Relaxed structures: In5Ga3Te2Se6

In In5Ga3Te2Se6, one Te atom in 6 (next to 3 In) was replaced by As, Sb or I. All runs used one cell of 48 atoms, in which the atoms and the lattice relaxed.

In5Ga3Te2Se6 (P3m1), relaxed in r2SCAN+rVV10:
{"group": "P3m1", "cell": {"a": 3.994, "c": 33.567}, "sites": [["Ga", "1a", 0, 0, 0.2093], ["Ga", "1a", 0, 0, 0.715], ["Ga", "1c", "2/3", "1/3", 0.9561], ["In", "1a", 0, 0, 0.2873], ["In", "1a", 0, 0, 0.7927], ["In", "1c", "2/3", "1/3", 0.0337], ["In", "1c", "2/3", "1/3", 0.4562], ["In", "1c", "2/3", "1/3", 0.5391], ["Se", "1b", "1/3", "2/3", 0.4181], ["Se", "1b", "1/3", "2/3", 0.5775], ["Se", "1b", "1/3", "2/3", 0.9246], ["Se", "1c", "2/3", "1/3", 0.1778], ["Se", "1c", "2/3", "1/3", 0.3254], ["Se", "1c", "2/3", "1/3", 0.8308], ["Te", "1b", "1/3", "2/3", 0.0799], ["Te", "1c", "2/3", "1/3", 0.6765]]}

In5Ga3Te2Se6 (P3m1), relaxed in HSE06+D3(BJ):
{"group": "P3m1", "cell": {"a": 3.956, "c": 32.6}, "sites": [["Ga", "1a", 0, 0, 0.2081], ["Ga", "1a", 0, 0, 0.7137], ["Ga", "1c", "2/3", "1/3", 0.9554], ["In", "1a", 0, 0, 0.288], ["In", "1a", 0, 0, 0.7932], ["In", "1c", "2/3", "1/3", 0.0349], ["In", "1c", "2/3", "1/3", 0.4557], ["In", "1c", "2/3", "1/3", 0.5403], ["Se", "1b", "1/3", "2/3", 0.4166], ["Se", "1b", "1/3", "2/3", 0.5797], ["Se", "1b", "1/3", "2/3", 0.923], ["Se", "1c", "2/3", "1/3", 0.1757], ["Se", "1c", "2/3", "1/3", 0.3271], ["Se", "1c", "2/3", "1/3", 0.8323], ["Te", "1b", "1/3", "2/3", 0.0823], ["Te", "1c", "2/3", "1/3", 0.6741]]}

As substituting for Te (next to 3 In) in In5Ga3Te2Se6 (P3m1), 1 in 6, relaxed in r2SCAN+D3(BJ):
{"group": "P31m", "cell": {"a": 6.904, "c": 33.333}, "sites": [["As", "1a", 0, 0, 0.0805], ["Ga", "3c", 0, 0.3333, 0.7165], ["Ga", "3c", 0, 0.3337, 0.2063], ["Ga", "3c", 0, 0.6678, 0.958], ["In", "3c", 0, 0.3333, 0.7947], ["In", "3c", 0, 0.3335, 0.2848], ["In", "3c", 0, 0.6667, 0.4553], ["In", "3c", 0, 0.6667, 0.5388], ["In", "3c", 0, 0.6924, 0.0362], ["Se", "1a", 0, 0, 0.417], ["Se", "1a", 0, 0, 0.5775], ["Se", "1a", 0, 0, 0.9253], ["Se", "2b", "1/3", "2/3", 0.417], ["Se", "2b", "1/3", "2/3", 0.5775], ["Se", "2b", "1/3", "2/3", 0.9265], ["Se", "3c", 0, 0.6665, 0.833], ["Se", "3c", 0, 0.6668, 0.3232], ["Se", "3c", 0, 0.6674, 0.1747], ["Te", "2b", "1/3", "2/3", 0.0798], ["Te", "3c", 0, 0.6666, 0.6777]]}

As substituting for Te (next to 3 In) in In5Ga3Te2Se6 (P3m1), 1 in 6, relaxed in rVV10:
{"group": "P31m", "cell": {"a": 7.09, "c": 32.946}, "sites": [["As", "1a", 0, 0, 0.0827], ["Ga", "3c", 0, 0.3333, 0.7153], ["Ga", "3c", 0, 0.3337, 0.2047], ["Ga", "3c", 0, 0.6675, 0.9573], ["In", "3c", 0, 0.3333, 0.7961], ["In", "3c", 0, 0.3336, 0.2858], ["In", "3c", 0, 0.6667, 0.4539], ["In", "3c", 0, 0.6667, 0.5399], ["In", "3c", 0, 0.6924, 0.0383], ["Se", "1a", 0, 0, 0.4147], ["Se", "1a", 0, 0, 0.5795], ["Se", "1a", 0, 0, 0.9236], ["Se", "2b", "1/3", "2/3", 0.4147], ["Se", "2b", "1/3", "2/3", 0.5795], ["Se", "2b", "1/3", "2/3", 0.9246], ["Se", "3c", 0, 0.6666, 0.8352], ["Se", "3c", 0, 0.6668, 0.3251], ["Se", "3c", 0, 0.668, 0.1723], ["Te", "2b", "1/3", "2/3", 0.0817], ["Te", "3c", 0, 0.6666, 0.6756]]}

As substituting for Te (next to 3 In) in In5Ga3Te2Se6 (P3m1), 1 in 6, relaxed in r2SCAN+rVV10:
{"group": "P31m", "cell": {"a": 6.893, "c": 33.34}, "sites": [["As", "1a", 0, 0, 0.0809], ["Ga", "3c", 0, 0.3333, 0.7163], ["Ga", "3c", 0, 0.3337, 0.2067], ["Ga", "3c", 0, 0.6679, 0.9576], ["In", "3c", 0, 0.3333, 0.7945], ["In", "3c", 0, 0.3334, 0.2852], ["In", "3c", 0, 0.6667, 0.4554], ["In", "3c", 0, 0.6667, 0.5389], ["In", "3c", 0, 0.693, 0.0358], ["Se", "1a", 0, 0, 0.4168], ["Se", "1a", 0, 0, 0.5778], ["Se", "1a", 0, 0, 0.9247], ["Se", "2b", "1/3", "2/3", 0.4168], ["Se", "2b", "1/3", "2/3", 0.5778], ["Se", "2b", "1/3", "2/3", 0.9259], ["Se", "3c", 0, 0.6665, 0.833], ["Se", "3c", 0, 0.6667, 0.3239], ["Se", "3c", 0, 0.6673, 0.1749], ["Te", "2b", "1/3", "2/3", 0.0799], ["Te", "3c", 0, 0.6666, 0.6774]]}

As substituting for Te (next to 3 In) in In5Ga3Te2Se6 (P3m1), 1 in 6, relaxed in HSE06+D3(BJ):
{"group": "P31m", "cell": {"a": 6.806, "c": 32.619}, "sites": [["As", "1a", 0, 0, 0.0843], ["Ga", "3c", 0, 0.3332, 0.7145], ["Ga", "3c", 0, 0.3337, 0.2068], ["Ga", "3c", 0, 0.6691, 0.9566], ["In", "3c", 0, 0.3332, 0.7939], ["In", "3c", 0, 0.3334, 0.2866], ["In", "3c", 0, 0.6667, 0.4553], ["In", "3c", 0, 0.6667, 0.54], ["In", "3c", 0, 0.6952, 0.0361], ["Se", "1a", 0, 0, 0.4158], ["Se", "1a", 0, 0, 0.5798], ["Se", "1a", 0, 0, 0.9225], ["Se", "2b", "1/3", "2/3", 0.4158], ["Se", "2b", "1/3", "2/3", 0.5798], ["Se", "2b", "1/3", "2/3", 0.9245], ["Se", "3c", 0, 0.6664, 0.8334], ["Se", "3c", 0, 0.6667, 0.3262], ["Se", "3c", 0, 0.6673, 0.1741], ["Te", "2b", "1/3", "2/3", 0.0819], ["Te", "3c", 0, 0.6666, 0.6745]]}

Sb substituting for Te (next to 3 In) in In5Ga3Te2Se6 (P3m1), 1 in 6, relaxed in r2SCAN+D3(BJ):
{"group": "P31m", "cell": {"a": 6.884, "c": 33.856}, "sites": [["Ga", "3c", 0, 0.3331, 0.2104], ["Ga", "3c", 0, 0.3333, 0.715], ["Ga", "3c", 0, 0.6682, 0.9553], ["In", "3c", 0, 0.333, 0.2877], ["In", "3c", 0, 0.3333, 0.7919], ["In", "3c", 0, 0.6667, 0.539], ["In", "3c", 0, 0.6667, 0.4568], ["In", "3c", 0, 0.6892, 0.0323], ["Sb", "1a", 0, 0, 0.0858], ["Se", "1a", 0, 0, 0.4188], ["Se", "1a", 0, 0, 0.5772], ["Se", "1a", 0, 0, 0.9231], ["Se", "2b", "1/3", "2/3", 0.4188], ["Se", "2b", "1/3", "2/3", 0.5772], ["Se", "2b", "1/3", "2/3", 0.9243], ["Se", "3c", 0, 0.6661, 0.179], ["Se", "3c", 0, 0.6664, 0.3257], ["Se", "3c", 0, 0.6665, 0.8299], ["Te", "2b", "1/3", "2/3", 0.0778], ["Te", "3c", 0, 0.6666, 0.6765]]}

Sb substituting for Te (next to 3 In) in In5Ga3Te2Se6 (P3m1), 1 in 6, relaxed in rVV10:
{"group": "P31m", "cell": {"a": 7.058, "c": 33.478}, "sites": [["Ga", "3c", 0, 0.3332, 0.2091], ["Ga", "3c", 0, 0.3333, 0.7139], ["Ga", "3c", 0, 0.6683, 0.9541], ["In", "3c", 0, 0.3331, 0.2889], ["In", "3c", 0, 0.3333, 0.7933], ["In", "3c", 0, 0.6667, 0.4554], ["In", "3c", 0, 0.6667, 0.5401], ["In", "3c", 0, 0.6904, 0.0337], ["Sb", "1a", 0, 0, 0.089], ["Se", "1a", 0, 0, 0.4164], ["Se", "1a", 0, 0, 0.5793], ["Se", "1a", 0, 0, 0.9208], ["Se", "2b", "1/3", "2/3", 0.4165], ["Se", "2b", "1/3", "2/3", 0.5793], ["Se", "2b", "1/3", "2/3", 0.9222], ["Se", "3c", 0, 0.6664, 0.1766], ["Se", "3c", 0, 0.6664, 0.3278], ["Se", "3c", 0, 0.6665, 0.8322], ["Te", "2b", "1/3", "2/3", 0.0799], ["Te", "3c", 0, 0.6666, 0.6745]]}

Sb substituting for Te (next to 3 In) in In5Ga3Te2Se6 (P3m1), 1 in 6, relaxed in r2SCAN+rVV10:
{"group": "P31m", "cell": {"a": 6.88, "c": 33.802}, "sites": [["Ga", "3c", 0, 0.333, 0.2105], ["Ga", "3c", 0, 0.3333, 0.7148], ["Ga", "3c", 0, 0.6681, 0.9552], ["In", "3c", 0, 0.333, 0.2879], ["In", "3c", 0, 0.3333, 0.7919], ["In", "3c", 0, 0.6667, 0.5391], ["In", "3c", 0, 0.6667, 0.4567], ["In", "3c", 0, 0.6894, 0.0323], ["Sb", "1a", 0, 0, 0.086], ["Se", "1a", 0, 0, 0.4185], ["Se", "1a", 0, 0, 0.5775], ["Se", "1a", 0, 0, 0.9228], ["Se", "2b", "1/3", "2/3", 0.4185], ["Se", "2b", "1/3", "2/3", 0.5775], ["Se", "2b", "1/3", "2/3", 0.924], ["Se", "3c", 0, 0.666, 0.1789], ["Se", "3c", 0, 0.6664, 0.3261], ["Se", "3c", 0, 0.6665, 0.8301], ["Te", "2b", "1/3", "2/3", 0.0779], ["Te", "3c", 0, 0.6666, 0.6762]]}

Sb substituting for Te (next to 3 In) in In5Ga3Te2Se6 (P3m1), 1 in 6, relaxed in HSE06+D3(BJ):
{"group": "P31m", "cell": {"a": 6.809, "c": 32.838}, "sites": [["Ga", "3c", 0, 0.3328, 0.2093], ["Ga", "3c", 0, 0.3333, 0.7134], ["Ga", "3c", 0, 0.6684, 0.9545], ["In", "3c", 0, 0.3329, 0.2886], ["In", "3c", 0, 0.3332, 0.7923], ["In", "3c", 0, 0.6667, 0.5403], ["In", "3c", 0, 0.6667, 0.4562], ["In", "3c", 0, 0.6898, 0.0335], ["Sb", "1a", 0, 0, 0.0889], ["Se", "1a", 0, 0, 0.4169], ["Se", "1a", 0, 0, 0.5798], ["Se", "1a", 0, 0, 0.9211], ["Se", "2b", "1/3", "2/3", 0.417], ["Se", "2b", "1/3", "2/3", 0.5798], ["Se", "2b", "1/3", "2/3", 0.9225], ["Se", "3c", 0, 0.6658, 0.1767], ["Se", "3c", 0, 0.6663, 0.3279], ["Se", "3c", 0, 0.6664, 0.8316], ["Te", "2b", "1/3", "2/3", 0.0803], ["Te", "3c", 0, 0.6666, 0.6737]]}

I substituting for Te (next to 3 In) in In5Ga3Te2Se6 (P3m1), 1 in 6, relaxed in r2SCAN+D3(BJ):
{"group": "P31m", "cell": {"a": 6.924, "c": 33.674}, "sites": [["Ga", "3c", 0, 0.3333, 0.2103], ["Ga", "3c", 0, 0.3333, 0.7151], ["Ga", "3c", 0, 0.6656, 0.9532], ["I", "1a", 0, 0, 0.08], ["In", "3c", 0, 0.3333, 0.7925], ["In", "3c", 0, 0.3334, 0.2881], ["In", "3c", 0, 0.6425, 0.0313], ["In", "3c", 0, 0.6667, 0.4566], ["In", "3c", 0, 0.6667, 0.5393], ["Se", "1a", 0, 0, 0.4188], ["Se", "1a", 0, 0, 0.5774], ["Se", "1a", 0, 0, 0.9245], ["Se", "2b", "1/3", "2/3", 0.4188], ["Se", "2b", "1/3", "2/3", 0.5774], ["Se", "2b", "1/3", "2/3", 0.9233], ["Se", "3c", 0, 0.6667, 0.8305], ["Se", "3c", 0, 0.6667, 0.3258], ["Se", "3c", 0, 0.6669, 0.1791], ["Te", "2b", "1/3", "2/3", 0.082], ["Te", "3c", 0, 0.6667, 0.6768]]}

I substituting for Te (next to 3 In) in In5Ga3Te2Se6 (P3m1), 1 in 6, relaxed in rVV10:
{"group": "P31m", "cell": {"a": 7.089, "c": 33.43}, "sites": [["Ga", "3c", 0, 0.3333, 0.2096], ["Ga", "3c", 0, 0.3334, 0.7138], ["Ga", "3c", 0, 0.6654, 0.9518], ["I", "1a", 0, 0, 0.0819], ["In", "3c", 0, 0.3334, 0.7934], ["In", "3c", 0, 0.3335, 0.2895], ["In", "3c", 0, 0.6419, 0.0326], ["In", "3c", 0, 0.6667, 0.4555], ["In", "3c", 0, 0.6667, 0.5404], ["Se", "1a", 0, 0, 0.4168], ["Se", "1a", 0, 0, 0.5794], ["Se", "1a", 0, 0, 0.922], ["Se", "2b", "1/3", "2/3", 0.4168], ["Se", "2b", "1/3", "2/3", 0.5794], ["Se", "2b", "1/3", "2/3", 0.9205], ["Se", "3c", 0, 0.6668, 0.8324], ["Se", "3c", 0, 0.6668, 0.3281], ["Se", "3c", 0, 0.6669, 0.1773], ["Te", "2b", "1/3", "2/3", 0.0845], ["Te", "3c", 0, 0.6667, 0.6747]]}

I substituting for Te (next to 3 In) in In5Ga3Te2Se6 (P3m1), 1 in 6, relaxed in r2SCAN+rVV10:
{"group": "P31m", "cell": {"a": 6.914, "c": 33.621}, "sites": [["Ga", "3c", 0, "1/3", 0.715], ["Ga", "3c", 0, 0.3334, 0.2102], ["Ga", "3c", 0, 0.6664, 0.9534], ["I", "1a", 0, 0, 0.0801], ["In", "3c", 0, 0.3333, 0.7926], ["In", "3c", 0, 0.3334, 0.2881], ["In", "3c", 0, 0.6423, 0.0314], ["In", "3c", 0, 0.6667, 0.4566], ["In", "3c", 0, 0.6667, 0.5394], ["Se", "1a", 0, 0, 0.4185], ["Se", "1a", 0, 0, 0.5777], ["Se", "1a", 0, 0, 0.9239], ["Se", "2b", "1/3", "2/3", 0.4185], ["Se", "2b", "1/3", "2/3", 0.5777], ["Se", "2b", "1/3", "2/3", 0.9232], ["Se", "3c", 0, 0.6667, 0.8308], ["Se", "3c", 0, 0.6667, 0.3261], ["Se", "3c", 0, 0.667, 0.1788], ["Te", "2b", "1/3", "2/3", 0.0822], ["Te", "3c", 0, 0.6667, 0.6765]]}
